Relaxed structures: Rb2TaSCl5

In Rb2TaSCl5, one S atom in 4 was replaced by N, As or Sb. All runs used one cell of 36 atoms, in which the atoms and the lattice relaxed.

Rb2TaSCl5 (I4mm), relaxed in r2SCAN:
{"group": "I4mm", "cell": {"a": 7.039, "c": 10.435}, "sites": [["Cl", "2a", 0, 0, 0.4791], ["Cl", "8c", 0.2398, 0.2398, 0.2546], ["Rb", "4b", 0, 0.5, 0.0004], ["S", "2a", 0, 0, 0.0183], ["Ta", "2a", 0, 0, 0.2295]]}

Rb2TaSCl5 (I4mm), relaxed in PBEsol:
{"group": "I4mm", "cell": {"a": 6.954, "c": 10.354}, "sites": [["Cl", "2a", 0, 0, 0.4788], ["Cl", "8c", 0.2415, 0.2415, 0.255], ["Rb", "4b", 0, 0.5, 0.0006], ["S", "2a", 0, 0, 0.0164], ["Ta", "2a", 0, 0, 0.2299]]}

Rb2TaSCl5 (I4mm), relaxed in r2SCAN+D3(BJ)-ATM:
{"group": "I4mm", "cell": {"a": 6.973, "c": 10.295}, "sites": [["Cl", "2a", 0, 0, 0.4817], ["Cl", "8c", 0.2418, 0.2418, 0.2545], ["Rb", "4b", 0, 0.5, 0.0008], ["S", "2a", 0, 0, 0.0153], ["Ta", "2a", 0, 0, 0.2293]]}

Rb2TaSCl5 (I4mm), relaxed in HISS:
{"group": "I4mm", "cell": {"a": 7.086, "c": 10.559}, "sites": [["Cl", "2a", 0, 0, 0.4743], ["Cl", "8c", 0.2369, 0.2369, 0.2551], ["Rb", "4b", 0, 0.5, 0.4993], ["S", "2a", 0, 0, 0.0229], ["Ta", "2a", 0, 0, 0.2297]]}

N substituting for S in Rb2TaSCl5 (I4mm), 1 in 4, spin-polarized, relaxed in r2SCAN:
{"group": "I4mm", "cell": {"a": 9.961, "c": 20.6}, "sites": [["Cl", "2a", 0, 0, 0.2597], ["Cl", "2a", 0, 0, 0.7635], ["Cl", "4b", 0, 0.5, 0.0093], ["Cl", "8d", 0, 0.2396, 0.3734], ["Cl", "8d", 0, 0.2419, 0.8754], ["Cl", "8d", 0, 0.2595, 0.1218], ["Cl", "8d", 0, 0.2602, 0.6226], ["N", "2a", 0, 0, 0.9741], ["Rb", "8c", 0.246, 0.246, 0.9981], ["Rb", "8c", 0.249, 0.249, 0.2516], ["S", "2a", 0, 0, 0.4931], ["S", "4b", 0, 0.5, 0.2415], ["Ta", "2a", 0, 0, 0.3864], ["Ta", "2a", 0, 0, 0.8884], ["Ta", "4b", 0, 0.5, 0.1346]]}

N substituting for S in Rb2TaSCl5 (I4mm), 1 in 4, spin-polarized, relaxed in PBEsol:
{"group": "I4mm", "cell": {"a": 9.835, "c": 20.432}, "sites": [["Cl", "2a", 0, 0, 0.2601], ["Cl", "2a", 0, 0, 0.7622], ["Cl", "4b", 0, 0.5, 0.0096], ["Cl", "8d", 0, 0.2415, 0.3735], ["Cl", "8d", 0, 0.2437, 0.8742], ["Cl", "8d", 0, 0.2577, 0.1222], ["Cl", "8d", 0, 0.2584, 0.6226], ["N", "2a", 0, 0, 0.9745], ["Rb", "8c", 0.2445, 0.2445, 0.9977], ["Rb", "8c", 0.2483, 0.2483, 0.2518], ["S", "2a", 0, 0, 0.4945], ["S", "4b", 0, 0.5, 0.2428], ["Ta", "2a", 0, 0, 0.3867], ["Ta", "2a", 0, 0, 0.8879], ["Ta", "4b", 0, 0.5, 0.1347]]}

N substituting for S in Rb2TaSCl5 (I4mm), 1 in 4, spin-polarized, relaxed in r2SCAN+D3(BJ)-ATM:
{"group": "I4mm", "cell": {"a": 9.865, "c": 20.335}, "sites": [["Cl", "2a", 0, 0, 0.2584], ["Cl", "2a", 0, 0, 0.7621], ["Cl", "4b", 0, 0.5, 0.0081], ["Cl", "8d", 0, 0.2417, 0.3734], ["Cl", "8d", 0, 0.2438, 0.8752], ["Cl", "8d", 0, 0.2574, 0.1219], ["Cl", "8d", 0, 0.258, 0.6227], ["N", "2a", 0, 0, 0.9754], ["Rb", "8c", 0.2459, 0.2459, 0.9982], ["Rb", "8c", 0.2491, 0.2491, 0.2513], ["S", "2a", 0, 0, 0.4945], ["S", "4b", 0, 0.5, 0.243], ["Ta", "2a", 0, 0, 0.3865], ["Ta", "2a", 0, 0, 0.8885], ["Ta", "4b", 0, 0.5, 0.1347]]}

N substituting for S in Rb2TaSCl5 (I4mm), 1 in 4, spin-polarized, relaxed in HSE06:
{"group": "I4mm", "cell": {"a": 10.108, "c": 21.009}, "sites": [["Cl", "2a", 0, 0, 0.2621], ["Cl", "2a", 0, 0, 0.7669], ["Cl", "4b", 0, 0.5, 0.0117], ["Cl", "8d", 0, 0.2358, 0.373], ["Cl", "8d", 0, 0.2384, 0.8761], ["Cl", "8d", 0, 0.2635, 0.1216], ["Cl", "8d", 0, 0.2641, 0.6224], ["N", "2a", 0, 0, 0.9723], ["Rb", "8c", 0.2471, 0.2471, 0.998], ["Rb", "8c", 0.2491, 0.2491, 0.2521], ["S", "2a", 0, 0, 0.4901], ["S", "4b", 0, 0.5, 0.2389], ["Ta", "2a", 0, 0, 0.3857], ["Ta", "2a", 0, 0, 0.8884], ["Ta", "4b", 0, 0.5, 0.1343]]}

N substituting for S in Rb2TaSCl5 (I4mm), 1 in 4, spin-polarized, relaxed in HISS:
{"group": "I4mm", "cell": {"a": 10.032, "c": 20.818}, "sites": [["Cl", "2a", 0, 0, 0.2616], ["Cl", "2a", 0, 0, 0.7667], ["Cl", "4b", 0, 0.5, 0.0112], ["Cl", "8d", 0, 0.2367, 0.3726], ["Cl", "8d", 0, 0.2392, 0.8764], ["Cl", "8d", 0, 0.2627, 0.1214], ["Cl", "8d", 0, 0.2632, 0.6221], ["N", "2a", 0, 0, 0.973], ["Rb", "8c", 0.2476, 0.2476, 0.9982], ["Rb", "8c", 0.2499, 0.2499, 0.2522], ["S", "2a", 0, 0, 0.4903], ["S", "4b", 0, 0.5, 0.2393], ["Ta", "2a", 0, 0, 0.3856], ["Ta", "2a", 0, 0, 0.8887], ["Ta", "4b", 0, 0.5, 0.1344]]}

As substituting for S in Rb2TaSCl5 (I4mm), 1 in 4, spin-polarized, relaxed in r2SCAN:
{"group": "I4mm", "cell": {"a": 10.01, "c": 20.848}, "sites": [["As", "2a", 0, 0, 0.9991], ["Cl", "2a", 0, 0, 0.26], ["Cl", "2a", 0, 0, 0.7575], ["Cl", "4b", 0, 0.5, 0.0105], ["Cl", "8d", 0, 0.2387, 0.3721], ["Cl", "8d", 0, 0.2391, 0.8729], ["Cl", "8d", 0, 0.2613, 0.6229], ["Cl", "8d", 0, 0.2618, 0.1231], ["Rb", "8c", 0.2451, 0.2451, 0.4994], ["Rb", "8c", 0.2487, 0.2487, 0.7493], ["S", "2a", 0, 0, 0.4901], ["S", "4b", 0, 0.5, 0.2413], ["Ta", "2a", 0, 0, 0.3841], ["Ta", "2a", 0, 0, 0.8832], ["Ta", "4b", 0, 0.5, 0.1355]]}

As substituting for S in Rb2TaSCl5 (I4mm), 1 in 4, spin-polarized, relaxed in PBEsol:
{"group": "I4mm", "cell": {"a": 9.894, "c": 20.593}, "sites": [["As", "2a", 0, 0, 0.0024], ["Cl", "2a", 0, 0, 0.2593], ["Cl", "2a", 0, 0, 0.7586], ["Cl", "4b", 0, 0.5, 0.0098], ["Cl", "8d", 0, 0.2403, 0.3715], ["Cl", "8d", 0, 0.2406, 0.8741], ["Cl", "8d", 0, 0.2596, 0.6223], ["Cl", "8d", 0, 0.2601, 0.1222], ["Rb", "8c", 0.2448, 0.2448, 0.4991], ["Rb", "8c", 0.2478, 0.2478, 0.7495], ["S", "2a", 0, 0, 0.491], ["S", "4b", 0, 0.5, 0.2422], ["Ta", "2a", 0, 0, 0.3834], ["Ta", "2a", 0, 0, 0.885], ["Ta", "4b", 0, 0.5, 0.1348]]}

As substituting for S in Rb2TaSCl5 (I4mm), 1 in 4, spin-polarized, relaxed in r2SCAN+D3(BJ)-ATM:
{"group": "I4mm", "cell": {"a": 9.915, "c": 20.553}, "sites": [["As", "2a", 0, 0, 0.0008], ["Cl", "2a", 0, 0, 0.2584], ["Cl", "2a", 0, 0, 0.7562], ["Cl", "4b", 0, 0.5, 0.0091], ["Cl", "8d", 0, 0.2407, 0.3719], ["Cl", "8d", 0, 0.2412, 0.8731], ["Cl", "8d", 0, 0.2593, 0.6228], ["Cl", "8d", 0, 0.2597, 0.1232], ["Rb", "8c", 0.2453, 0.2453, 0.4992], ["Rb", "8c", 0.2487, 0.2487, 0.7494], ["S", "2a", 0, 0, 0.4914], ["S", "4b", 0, 0.5, 0.2428], ["Ta", "2a", 0, 0, 0.384], ["Ta", "2a", 0, 0, 0.8835], ["Ta", "4b", 0, 0.5, 0.1357]]}

Sb substituting for S in Rb2TaSCl5 (I4mm), 1 in 4, spin-polarized, relaxed in r2SCAN:
{"group": "I4mm", "cell": {"a": 10.075, "c": 20.95}, "sites": [["Cl", "2a", 0, 0, 0.2606], ["Cl", "2a", 0, 0, 0.7551], ["Cl", "4b", 0, 0.5, 0.0118], ["Cl", "8d", 0, 0.2373, 0.372], ["Cl", "8d", 0, 0.2378, 0.8694], ["Cl", "8d", 0, 0.2626, 0.6236], ["Cl", "8d", 0, 0.2635, 0.1249], ["Rb", "8c", 0.2405, 0.2405, 0.4993], ["Rb", "8c", 0.248, 0.248, 0.7493], ["S", "2a", 0, 0, 0.4891], ["S", "4b", 0, 0.5, 0.2419], ["Sb", "2a", 0, 0, 0.0055], ["Ta", "2a", 0, 0, 0.3834], ["Ta", "2a", 0, 0, 0.8795], ["Ta", "4b", 0, 0.5, 0.1367]]}

Sb substituting for S in Rb2TaSCl5 (I4mm), 1 in 4, spin-polarized, relaxed in PBEsol:
{"group": "I4mm", "cell": {"a": 9.969, "c": 20.617}, "sites": [["Cl", "2a", 0, 0, 0.2592], ["Cl", "2a", 0, 0, 0.7569], ["Cl", "4b", 0, 0.5, 0.0107], ["Cl", "8d", 0, 0.2388, 0.371], ["Cl", "8d", 0, 0.2391, 0.8716], ["Cl", "8d", 0, 0.2611, 0.6229], ["Cl", "8d", 0, 0.262, 0.1238], ["Rb", "8c", 0.2403, 0.2403, 0.4981], ["Rb", "8c", 0.2466, 0.2466, 0.7492], ["S", "2a", 0, 0, 0.49], ["S", "4b", 0, 0.5, 0.243], ["Sb", "2a", 0, 0, 0.0105], ["Ta", "2a", 0, 0, 0.3823], ["Ta", "2a", 0, 0, 0.8827], ["Ta", "4b", 0, 0.5, 0.1359]]}

Sb substituting for S in Rb2TaSCl5 (I4mm), 1 in 4, spin-polarized, relaxed in r2SCAN+D3(BJ)-ATM:
{"group": "I4mm", "cell": {"a": 9.981, "c": 20.643}, "sites": [["Cl", "2a", 0, 0, 0.2588], ["Cl", "2a", 0, 0, 0.7541], ["Cl", "4b", 0, 0.5, 0.0104], ["Cl", "8d", 0, 0.2393, 0.3717], ["Cl", "8d", 0, 0.24, 0.87], ["Cl", "8d", 0, 0.2607, 0.6236], ["Cl", "8d", 0, 0.2615, 0.1252], ["Rb", "8c", 0.2409, 0.2409, 0.4986], ["Rb", "8c", 0.2483, 0.2483, 0.7491], ["S", "2a", 0, 0, 0.4905], ["S", "4b", 0, 0.5, 0.2436], ["Sb", "2a", 0, 0, 0.0075], ["Ta", "2a", 0, 0, 0.3833], ["Ta", "2a", 0, 0, 0.88], ["Ta", "4b", 0, 0.5, 0.137]]}
